Relaxed structures: TaO2

Shear strain was applied to TaO2 between [110] and [001]. The strain is the decrease of the right angle between them, in hundredths of a radian. Only the atoms relaxed in the strained cells.

TaO2 (I41/a), relaxed in HSE06:
{"group": "I4_1/a", "origin": 2, "cell": {"a": 13.762, "c": 5.916}, "sites": [["O", "16f", 0.0125, 0.1255, 0.9937], ["O", "16f", 0.0258, 0.1249, 0.5015], ["O", "16f", 0.1249, 0.4876, 0.2559], ["O", "16f", 0.1249, 0.4753, 0.7494], ["Ta", "16f", 0.1156, 0.3752, 0.4748], ["Ta", "16f", 0.1253, 0.1163, 0.2238]]}

TaO2 (I41/a), relaxed in r2SCAN+SOC:
{"group": "I4_1/a", "origin": 2, "cell": {"a": 13.741, "c": 5.946}, "sites": [["O", "16f", 0.0122, 0.1258, 0.9902], ["O", "16f", 0.0263, 0.1245, 0.5031], ["O", "16f", 0.1249, 0.4754, 0.7487], ["O", "16f", 0.125, 0.488, 0.2574], ["Ta", "16f", 0.1152, 0.3756, 0.4745], ["Ta", "16f", 0.1253, 0.1167, 0.2239]]}

TaO2 (I41/a), relaxed in HSEsol:
{"group": "I4_1/a", "origin": 2, "cell": {"a": 13.664, "c": 5.891}, "sites": [["O", "16f", 0.0123, 0.1257, 0.9927], ["O", "16f", 0.0264, 0.1247, 0.5021], ["O", "16f", 0.1249, 0.4878, 0.2562], ["O", "16f", 0.1249, 0.4749, 0.749], ["Ta", "16f", 0.1153, 0.3754, 0.4748], ["Ta", "16f", 0.1252, 0.1163, 0.2239]]}

TaO2 (I41/a), +1.5% shear strain between [110] and [001], relaxed in HSE06:
{"group": "P-1", "cell": {"a": 5.916, "b": 10.13, "c": 10.172, "alpha": 85.37, "beta": 73.09, "gamma": 73.88}, "sites": [["O", "2i", 0.0259, 0.8497, 0.5985], ["O", "2i", 0.0294, 0.3492, 0.099], ["O", "2i", 0.1177, 0.8869, 0.8617], ["O", "2i", 0.121, 0.1128, 0.6376], ["O", "2i", 0.1219, 0.4012, 0.3493], ["O", "2i", 0.1262, 0.6005, 0.1497], ["O", "2i", 0.2233, 0.6496, 0.3999], ["O", "2i", 0.224, 0.1494, 0.8998], ["O", "2i", 0.2578, 0.363, 0.6124], ["O", "2i", 0.2691, 0.8626, 0.1125], ["O", "2i", 0.3674, 0.3874, 0.8628], ["O", "2i", 0.3685, 0.6134, 0.6381], ["O", "2i", 0.3727, 0.8998, 0.3505], ["O", "2i", 0.3751, 0.0988, 0.1504], ["O", "2i", 0.479, 0.1384, 0.3867], ["O", "2i", 0.4936, 0.6377, 0.8871], ["Ta", "2i", 0.0905, 0.0092, 0.2597], ["Ta", "2i", 0.1406, 0.509, 0.7602], ["Ta", "2i", 0.1498, 0.26, 0.4904], ["Ta", "2i", 0.1512, 0.7413, 0.0082], ["Ta", "2i", 0.3408, 0.0087, 0.758], ["Ta", "2i", 0.3932, 0.5087, 0.2588], ["Ta", "2i", 0.4005, 0.24, 0.0088], ["Ta", "2i", 0.4022, 0.7582, 0.4909]]}

TaO2 (I41/a), +1.5% shear strain between [110] and [001], relaxed in PBEsol:
{"group": "P-1", "cell": {"a": 5.987, "b": 10.043, "c": 10.086, "alpha": 85.17, "beta": 72.73, "gamma": 73.52}, "sites": [["O", "2i", 0.0203, 0.8484, 0.5921], ["O", "2i", 0.0435, 0.3482, 0.0917], ["O", "2i", 0.1039, 0.8854, 0.8575], ["O", "2i", 0.1085, 0.4077, 0.3478], ["O", "2i", 0.123, 0.1156, 0.6382], ["O", "2i", 0.13, 0.5999, 0.1478], ["O", "2i", 0.2221, 0.1482, 0.8994], ["O", "2i", 0.2265, 0.6472, 0.4003], ["O", "2i", 0.2618, 0.861, 0.1149], ["O", "2i", 0.2626, 0.3621, 0.6155], ["O", "2i", 0.3466, 0.6156, 0.6432], ["O", "2i", 0.3699, 0.0916, 0.1509], ["O", "2i", 0.374, 0.8998, 0.3523], ["O", "2i", 0.3777, 0.3852, 0.8612], ["O", "2i", 0.4607, 0.1429, 0.3846], ["O", "2i", 0.4899, 0.3572, 0.1145], ["Ta", "2i", 0.0877, 0.0085, 0.2666], ["Ta", "2i", 0.138, 0.508, 0.7676], ["Ta", "2i", 0.1469, 0.2672, 0.4913], ["Ta", "2i", 0.1514, 0.7429, 0.0032], ["Ta", "2i", 0.3445, 0.0044, 0.7552], ["Ta", "2i", 0.3941, 0.5032, 0.2576], ["Ta", "2i", 0.3996, 0.7561, 0.4956], ["Ta", "2i", 0.4046, 0.2328, 0.0072]]}

TaO2 (I41/a), +1.5% shear strain between [110] and [001], relaxed in r2SCAN:
{"group": "P-1", "cell": {"a": 5.946, "b": 10.124, "c": 10.166, "alpha": 85.32, "beta": 73.0, "gamma": 73.78}, "sites": [["O", "2i", 0.0251, 0.598, 0.8496], ["O", "2i", 0.0312, 0.0983, 0.3493], ["O", "2i", 0.1159, 0.8619, 0.8861], ["O", "2i", 0.1174, 0.6373, 0.1129], ["O", "2i", 0.1222, 0.1493, 0.6004], ["O", "2i", 0.1228, 0.3496, 0.4021], ["O", "2i", 0.2221, 0.3997, 0.6495], ["O", "2i", 0.224, 0.8997, 0.1494], ["O", "2i", 0.2551, 0.6134, 0.3627], ["O", "2i", 0.2697, 0.1125, 0.8631], ["O", "2i", 0.3634, 0.6381, 0.6136], ["O", "2i", 0.3684, 0.8631, 0.3865], ["O", "2i", 0.3704, 0.1509, 0.0981], ["O", "2i", 0.3763, 0.3502, 0.8993], ["O", "2i", 0.4776, 0.3866, 0.1381], ["O", "2i", 0.4987, 0.8857, 0.6379], ["Ta", "2i", 0.0904, 0.2605, 0.0087], ["Ta", "2i", 0.1407, 0.7603, 0.5095], ["Ta", "2i", 0.15, 0.4905, 0.2601], ["Ta", "2i", 0.1527, 0.0079, 0.741], ["Ta", "2i", 0.3405, 0.7587, 0.008], ["Ta", "2i", 0.3933, 0.2577, 0.5093], ["Ta", "2i", 0.4011, 0.0091, 0.2393], ["Ta", "2i", 0.4018, 0.4911, 0.7573]]}

TaO2 (I41/a), +1.5% shear strain between [110] and [001], relaxed in r2SCAN+SOC:
{"group": "P-1", "cell": {"a": 5.946, "b": 10.119, "c": 10.161, "alpha": 85.31, "beta": 72.99, "gamma": 73.77}, "sites": [["O", "2i", 0.0247, 0.5982, 0.8495], ["O", "2i", 0.031, 0.0982, 0.3491], ["O", "2i", 0.1164, 0.6374, 0.113], ["O", "2i", 0.117, 0.8623, 0.8865], ["O", "2i", 0.1222, 0.1495, 0.6002], ["O", "2i", 0.1227, 0.3495, 0.4019], ["O", "2i", 0.2223, 0.3999, 0.6493], ["O", "2i", 0.2247, 0.8996, 0.1497], ["O", "2i", 0.2555, 0.6133, 0.3628], ["O", "2i", 0.2704, 0.1126, 0.8632], ["O", "2i", 0.3629, 0.6382, 0.6139], ["O", "2i", 0.3684, 0.8632, 0.3869], ["O", "2i", 0.3708, 0.1509, 0.0984], ["O", "2i", 0.3755, 0.3504, 0.8995], ["O", "2i", 0.4772, 0.3867, 0.1377], ["O", "2i", 0.4974, 0.8859, 0.6379], ["Ta", "2i", 0.0905, 0.2602, 0.0086], ["Ta", "2i", 0.1407, 0.7602, 0.5096], ["Ta", "2i", 0.15, 0.4907, 0.2599], ["Ta", "2i", 0.1517, 0.0083, 0.7412], ["Ta", "2i", 0.3409, 0.7584, 0.0081], ["Ta", "2i", 0.393, 0.2578, 0.5091], ["Ta", "2i", 0.4013, 0.009, 0.2395], ["Ta", "2i", 0.4016, 0.4912, 0.7574]]}

TaO2 (I41/a), +1.5% shear strain between [110] and [001], relaxed in HSEsol:
{"group": "P-1", "cell": {"a": 5.891, "b": 10.059, "c": 10.101, "alpha": 85.34, "beta": 73.05, "gamma": 73.83}, "sites": [["O", "2i", 0.0259, 0.849, 0.598], ["O", "2i", 0.0304, 0.3486, 0.0986], ["O", "2i", 0.1175, 0.8868, 0.8619], ["O", "2i", 0.12, 0.113, 0.6373], ["O", "2i", 0.1211, 0.4018, 0.3489], ["O", "2i", 0.1257, 0.5999, 0.1502], ["O", "2i", 0.2223, 0.6501, 0.4003], ["O", "2i", 0.224, 0.1499, 0.9001], ["O", "2i", 0.2573, 0.3632, 0.6126], ["O", "2i", 0.2694, 0.8629, 0.1126], ["O", "2i", 0.3667, 0.3874, 0.8632], ["O", "2i", 0.368, 0.6137, 0.6379], ["O", "2i", 0.3716, 0.9004, 0.3501], ["O", "2i", 0.3749, 0.0982, 0.151], ["O", "2i", 0.4784, 0.1383, 0.3867], ["O", "2i", 0.494, 0.6377, 0.8869], ["Ta", "2i", 0.09, 0.0094, 0.2597], ["Ta", "2i", 0.1407, 0.5092, 0.7604], ["Ta", "2i", 0.1498, 0.2602, 0.4904], ["Ta", "2i", 0.1508, 0.7413, 0.0085], ["Ta", "2i", 0.341, 0.009, 0.7578], ["Ta", "2i", 0.3929, 0.5088, 0.2587], ["Ta", "2i", 0.4008, 0.2398, 0.0088], ["Ta", "2i", 0.4019, 0.7584, 0.4906]]}

TaO2 (I41/a), +3% shear strain between [110] and [001], relaxed in HSE06:
{"group": "P-1", "cell": {"a": 5.916, "b": 10.088, "c": 10.172, "alpha": 85.59, "beta": 73.09, "gamma": 74.68}, "sites": [["O", "2i", 0.0276, 0.8501, 0.5987], ["O", "2i", 0.0303, 0.3494, 0.0993], ["O", "2i", 0.1171, 0.8872, 0.862], ["O", "2i", 0.1203, 0.4008, 0.3492], ["O", "2i", 0.1211, 0.1129, 0.6377], ["O", "2i", 0.1278, 0.6006, 0.1503], ["O", "2i", 0.2213, 0.6497, 0.4002], ["O", "2i", 0.2225, 0.1498, 0.8995], ["O", "2i", 0.2584, 0.3632, 0.6123], ["O", "2i", 0.2708, 0.8625, 0.1122], ["O", "2i", 0.3663, 0.388, 0.8629], ["O", "2i", 0.3695, 0.6137, 0.6379], ["O", "2i", 0.3706, 0.9, 0.3505], ["O", "2i", 0.3774, 0.0991, 0.1501], ["O", "2i", 0.4783, 0.1382, 0.3866], ["O", "2i", 0.4916, 0.6372, 0.8872], ["Ta", "2i", 0.0913, 0.0095, 0.2588], ["Ta", "2i", 0.1409, 0.5089, 0.7601], ["Ta", "2i", 0.1506, 0.2594, 0.49], ["Ta", "2i", 0.1513, 0.7409, 0.0081], ["Ta", "2i", 0.3409, 0.0093, 0.7576], ["Ta", "2i", 0.3926, 0.5087, 0.2598], ["Ta", "2i", 0.4003, 0.2405, 0.0083], ["Ta", "2i", 0.4028, 0.7583, 0.4903]]}

TaO2 (I41/a), +3% shear strain between [110] and [001], relaxed in PBEsol:
{"group": "P-1", "cell": {"a": 5.987, "b": 10.001, "c": 10.086, "alpha": 85.4, "beta": 72.73, "gamma": 74.31}, "sites": [["O", "2i", 0.0212, 0.8486, 0.5921], ["O", "2i", 0.045, 0.3481, 0.0915], ["O", "2i", 0.1032, 0.8858, 0.8578], ["O", "2i", 0.1075, 0.4078, 0.3472], ["O", "2i", 0.1242, 0.1163, 0.6382], ["O", "2i", 0.1321, 0.6, 0.148], ["O", "2i", 0.2207, 0.1482, 0.8992], ["O", "2i", 0.2254, 0.6468, 0.4006], ["O", "2i", 0.2637, 0.8608, 0.1149], ["O", "2i", 0.2643, 0.3625, 0.6156], ["O", "2i", 0.3459, 0.6163, 0.644], ["O", "2i", 0.3714, 0.0918, 0.1506], ["O", "2i", 0.372, 0.8996, 0.3527], ["O", "2i", 0.3766, 0.3856, 0.8611], ["O", "2i", 0.459, 0.1433, 0.3841], ["O", "2i", 0.4914, 0.3576, 0.1138], ["Ta", "2i", 0.0875, 0.0085, 0.2663], ["Ta", "2i", 0.1371, 0.5078, 0.7683], ["Ta", "2i", 0.1471, 0.2675, 0.4907], ["Ta", "2i", 0.1512, 0.7429, 0.003], ["Ta", "2i", 0.3452, 0.0047, 0.7542], ["Ta", "2i", 0.3945, 0.5027, 0.2584], ["Ta", "2i", 0.4002, 0.756, 0.4954], ["Ta", "2i", 0.4042, 0.2327, 0.0066]]}

TaO2 (I41/a), +3% shear strain between [110] and [001], relaxed in r2SCAN:
{"group": "P-1", "cell": {"a": 5.947, "b": 10.082, "c": 10.166, "alpha": 85.54, "beta": 72.99, "gamma": 74.57}, "sites": [["O", "2i", 0.0265, 0.8501, 0.5978], ["O", "2i", 0.0333, 0.349, 0.0982], ["O", "2i", 0.1151, 0.8871, 0.862], ["O", "2i", 0.1179, 0.4014, 0.3488], ["O", "2i", 0.1179, 0.114, 0.6376], ["O", "2i", 0.1282, 0.6005, 0.1498], ["O", "2i", 0.2211, 0.6489, 0.4001], ["O", "2i", 0.2232, 0.1499, 0.8992], ["O", "2i", 0.2555, 0.3637, 0.6133], ["O", "2i", 0.2709, 0.8625, 0.1127], ["O", "2i", 0.3635, 0.6149, 0.6382], ["O", "2i", 0.3668, 0.3877, 0.8631], ["O", "2i", 0.3696, 0.8996, 0.3507], ["O", "2i", 0.3768, 0.098, 0.1502], ["O", "2i", 0.4758, 0.138, 0.3862], ["O", "2i", 0.4957, 0.6378, 0.8866], ["Ta", "2i", 0.0904, 0.0096, 0.2597], ["Ta", "2i", 0.1409, 0.5089, 0.7611], ["Ta", "2i", 0.1508, 0.7411, 0.0076], ["Ta", "2i", 0.1508, 0.2602, 0.4899], ["Ta", "2i", 0.3412, 0.0094, 0.7565], ["Ta", "2i", 0.393, 0.5077, 0.2599], ["Ta", "2i", 0.4013, 0.2394, 0.0083], ["Ta", "2i", 0.4034, 0.7575, 0.4903]]}

TaO2 (I41/a), +3% shear strain between [110] and [001], relaxed in r2SCAN+SOC:
{"group": "P-1", "cell": {"a": 5.947, "b": 10.077, "c": 10.161, "alpha": 85.53, "beta": 72.99, "gamma": 74.56}, "sites": [["O", "2i", 0.0265, 0.5982, 0.8497], ["O", "2i", 0.0327, 0.0984, 0.3487], ["O", "2i", 0.1159, 0.6375, 0.1129], ["O", "2i", 0.1178, 0.8627, 0.8869], ["O", "2i", 0.1209, 0.1493, 0.5998], ["O", "2i", 0.1243, 0.3497, 0.4021], ["O", "2i", 0.2205, 0.3999, 0.6492], ["O", "2i", 0.223, 0.8994, 0.15], ["O", "2i", 0.2562, 0.6137, 0.3626], ["O", "2i", 0.2714, 0.1125, 0.8632], ["O", "2i", 0.3617, 0.6384, 0.614], ["O", "2i", 0.3689, 0.8636, 0.387], ["O", "2i", 0.369, 0.1511, 0.0985], ["O", "2i", 0.3772, 0.3504, 0.8993], ["O", "2i", 0.4765, 0.387, 0.1378], ["O", "2i", 0.4964, 0.8856, 0.6381], ["Ta", "2i", 0.0907, 0.2603, 0.0081], ["Ta", "2i", 0.1407, 0.7603, 0.5101], ["Ta", "2i", 0.15, 0.4905, 0.2596], ["Ta", "2i", 0.1522, 0.0081, 0.7405], ["Ta", "2i", 0.3415, 0.7588, 0.0077], ["Ta", "2i", 0.3931, 0.2576, 0.5095], ["Ta", "2i", 0.4018, 0.491, 0.7567], ["Ta", "2i", 0.4019, 0.0088, 0.2391]]}

TaO2 (I41/a), +3% shear strain between [110] and [001], relaxed in HSEsol:
{"group": "P-1", "cell": {"a": 5.891, "b": 10.017, "c": 10.101, "alpha": 85.57, "beta": 73.04, "gamma": 74.62}, "sites": [["O", "2i", 0.0281, 0.8494, 0.5979], ["O", "2i", 0.0321, 0.3488, 0.0986], ["O", "2i", 0.1163, 0.887, 0.8619], ["O", "2i", 0.1194, 0.4014, 0.3485], ["O", "2i", 0.1208, 0.1132, 0.6374], ["O", "2i", 0.1277, 0.6001, 0.1505], ["O", "2i", 0.2201, 0.6499, 0.4007], ["O", "2i", 0.2224, 0.1501, 0.8999], ["O", "2i", 0.2575, 0.3634, 0.6127], ["O", "2i", 0.2703, 0.8627, 0.1124], ["O", "2i", 0.3663, 0.3877, 0.8631], ["O", "2i", 0.3687, 0.6139, 0.6379], ["O", "2i", 0.37, 0.9003, 0.3501], ["O", "2i", 0.3771, 0.0984, 0.1506], ["O", "2i", 0.4778, 0.1383, 0.3864], ["O", "2i", 0.4923, 0.6374, 0.887], ["Ta", "2i", 0.0908, 0.0095, 0.2593], ["Ta", "2i", 0.141, 0.509, 0.7606], ["Ta", "2i", 0.1506, 0.741, 0.0081], ["Ta", "2i", 0.1507, 0.2599, 0.4898], ["Ta", "2i", 0.341, 0.0092, 0.7574], ["Ta", "2i", 0.3923, 0.5086, 0.2598], ["Ta", "2i", 0.4009, 0.24, 0.0084], ["Ta", "2i", 0.4027, 0.7581, 0.4901]]}

TaO2 (I41/a), +4.5% shear strain between [110] and [001], relaxed in HSE06:
{"group": "P-1", "cell": {"a": 5.917, "b": 10.046, "c": 10.172, "alpha": 85.82, "beta": 73.09, "gamma": 75.47}, "sites": [["O", "2i", 0.0296, 0.8502, 0.5983], ["O", "2i", 0.0325, 0.3494, 0.099], ["O", "2i", 0.1158, 0.8872, 0.8619], ["O", "2i", 0.1189, 0.4006, 0.3486], ["O", "2i", 0.1224, 0.1134, 0.6379], ["O", "2i", 0.1294, 0.6006, 0.1504], ["O", "2i", 0.2199, 0.6493, 0.4005], ["O", "2i", 0.2209, 0.1497, 0.8993], ["O", "2i", 0.2592, 0.3636, 0.6124], ["O", "2i", 0.2715, 0.8623, 0.1123], ["O", "2i", 0.3652, 0.388, 0.8627], ["O", "2i", 0.369, 0.8999, 0.3507], ["O", "2i", 0.3702, 0.614, 0.6381], ["O", "2i", 0.379, 0.0991, 0.1498], ["O", "2i", 0.4767, 0.1385, 0.3864], ["O", "2i", 0.4901, 0.6371, 0.8877], ["Ta", "2i", 0.0912, 0.0097, 0.2588], ["Ta", "2i", 0.1409, 0.5089, 0.7607], ["Ta", "2i", 0.1508, 0.2596, 0.4896], ["Ta", "2i", 0.1509, 0.7406, 0.0077], ["Ta", "2i", 0.3413, 0.0093, 0.757], ["Ta", "2i", 0.3926, 0.5083, 0.2603], ["Ta", "2i", 0.4008, 0.2402, 0.0077], ["Ta", "2i", 0.4037, 0.7579, 0.4899]]}

TaO2 (I41/a), +4.5% shear strain between [110] and [001], relaxed in PBEsol:
{"group": "P-1", "cell": {"a": 5.988, "b": 9.959, "c": 10.086, "alpha": 85.62, "beta": 72.73, "gamma": 75.1}, "sites": [["O", "2i", 0.0229, 0.8488, 0.5924], ["O", "2i", 0.0465, 0.3482, 0.0913], ["O", "2i", 0.1039, 0.8862, 0.8583], ["O", "2i", 0.1056, 0.4071, 0.3466], ["O", "2i", 0.1225, 0.117, 0.6383], ["O", "2i", 0.1337, 0.5998, 0.1484], ["O", "2i", 0.2186, 0.1489, 0.8988], ["O", "2i", 0.2236, 0.6462, 0.4013], ["O", "2i", 0.2646, 0.3631, 0.6156], ["O", "2i", 0.2653, 0.8606, 0.1141], ["O", "2i", 0.3462, 0.6171, 0.6444], ["O", "2i", 0.3697, 0.8992, 0.3524], ["O", "2i", 0.3746, 0.092, 0.1499], ["O", "2i", 0.3774, 0.3862, 0.8606], ["O", "2i", 0.4582, 0.1427, 0.3842], ["O", "2i", 0.4927, 0.3578, 0.1132], ["Ta", "2i", 0.0877, 0.009, 0.2655], ["Ta", "2i", 0.138, 0.5077, 0.7684], ["Ta", "2i", 0.1482, 0.2672, 0.4901], ["Ta", "2i", 0.1513, 0.742, 0.0029], ["Ta", "2i", 0.345, 0.0055, 0.7528], ["Ta", "2i", 0.3932, 0.502, 0.2599], ["Ta", "2i", 0.4009, 0.756, 0.4947], ["Ta", "2i", 0.4033, 0.2329, 0.0059]]}

TaO2 (I41/a), +4.5% shear strain between [110] and [001], relaxed in r2SCAN:
{"group": "P-1", "cell": {"a": 5.947, "b": 10.04, "c": 10.166, "alpha": 85.76, "beta": 72.99, "gamma": 75.37}, "sites": [["O", "2i", 0.0282, 0.5983, 0.8496], ["O", "2i", 0.0346, 0.0986, 0.3484], ["O", "2i", 0.1151, 0.6375, 0.1125], ["O", "2i", 0.1191, 0.863, 0.8869], ["O", "2i", 0.1196, 0.1491, 0.5995], ["O", "2i", 0.1255, 0.3505, 0.4024], ["O", "2i", 0.2189, 0.3997, 0.6492], ["O", "2i", 0.2203, 0.899, 0.1502], ["O", "2i", 0.2574, 0.6145, 0.3621], ["O", "2i", 0.2715, 0.1123, 0.8633], ["O", "2i", 0.3607, 0.6383, 0.614], ["O", "2i", 0.3671, 0.151, 0.0985], ["O", "2i", 0.3692, 0.864, 0.3871], ["O", "2i", 0.3787, 0.3505, 0.8994], ["O", "2i", 0.4758, 0.3873, 0.1381], ["O", "2i", 0.4973, 0.8848, 0.6384], ["Ta", "2i", 0.0904, 0.2604, 0.0082], ["Ta", "2i", 0.1406, 0.7602, 0.5108], ["Ta", "2i", 0.1501, 0.4904, 0.2594], ["Ta", "2i", 0.1535, 0.008, 0.7394], ["Ta", "2i", 0.3419, 0.7591, 0.0073], ["Ta", "2i", 0.3937, 0.2573, 0.51], ["Ta", "2i", 0.4021, 0.4905, 0.7562], ["Ta", "2i", 0.4025, 0.0085, 0.2386]]}

TaO2 (I41/a), +4.5% shear strain between [110] and [001], relaxed in r2SCAN+SOC:
{"group": "P-1", "cell": {"a": 5.948, "b": 10.035, "c": 10.161, "alpha": 85.76, "beta": 72.98, "gamma": 75.36}, "sites": [["O", "2i", 0.0278, 0.5984, 0.8497], ["O", "2i", 0.0345, 0.0987, 0.3482], ["O", "2i", 0.1151, 0.6377, 0.1127], ["O", "2i", 0.1191, 0.8631, 0.8872], ["O", "2i", 0.1193, 0.1491, 0.5994], ["O", "2i", 0.1257, 0.3503, 0.4025], ["O", "2i", 0.2193, 0.3997, 0.6492], ["O", "2i", 0.2208, 0.8991, 0.1502], ["O", "2i", 0.2579, 0.6143, 0.3622], ["O", "2i", 0.2721, 0.1124, 0.8633], ["O", "2i", 0.3606, 0.6385, 0.6142], ["O", "2i", 0.367, 0.151, 0.0985], ["O", "2i", 0.3688, 0.8642, 0.3871], ["O", "2i", 0.3784, 0.3505, 0.8994], ["O", "2i", 0.4752, 0.3872, 0.138], ["O", "2i", 0.4964, 0.885, 0.6384], ["Ta", "2i", 0.0906, 0.2604, 0.0078], ["Ta", "2i", 0.1406, 0.7602, 0.5108], ["Ta", "2i", 0.1498, 0.4905, 0.2594], ["Ta", "2i", 0.1529, 0.008, 0.7396], ["Ta", "2i", 0.3424, 0.759, 0.0072], ["Ta", "2i", 0.3937, 0.2571, 0.51], ["Ta", "2i", 0.4018, 0.4908, 0.7562], ["Ta", "2i", 0.4024, 0.0085, 0.2386]]}

TaO2 (I41/a), +4.5% shear strain between [110] and [001], relaxed in HSEsol:
{"group": "P-1", "cell": {"a": 5.892, "b": 9.976, "c": 10.101, "alpha": 85.79, "beta": 73.04, "gamma": 75.42}, "sites": [["O", "2i", 0.0301, 0.8498, 0.5976], ["O", "2i", 0.0342, 0.3488, 0.0986], ["O", "2i", 0.1153, 0.8871, 0.8617], ["O", "2i", 0.1179, 0.4011, 0.348], ["O", "2i", 0.1219, 0.1136, 0.6377], ["O", "2i", 0.1296, 0.6002, 0.1507], ["O", "2i", 0.2182, 0.6497, 0.401], ["O", "2i", 0.2207, 0.1501, 0.8999], ["O", "2i", 0.2579, 0.3639, 0.6127], ["O", "2i", 0.2713, 0.8626, 0.1123], ["O", "2i", 0.3653, 0.3878, 0.8631], ["O", "2i", 0.3682, 0.9002, 0.3502], ["O", "2i", 0.3693, 0.6142, 0.638], ["O", "2i", 0.3789, 0.0984, 0.1505], ["O", "2i", 0.4766, 0.1384, 0.3863], ["O", "2i", 0.4907, 0.6371, 0.8873], ["Ta", "2i", 0.0911, 0.0097, 0.2591], ["Ta", "2i", 0.141, 0.5089, 0.7611], ["Ta", "2i", 0.1503, 0.7407, 0.0077], ["Ta", "2i", 0.1511, 0.26, 0.4893], ["Ta", "2i", 0.3416, 0.0094, 0.7568], ["Ta", "2i", 0.3921, 0.5084, 0.2605], ["Ta", "2i", 0.4013, 0.24, 0.0079], ["Ta", "2i", 0.4036, 0.7577, 0.4896]]}
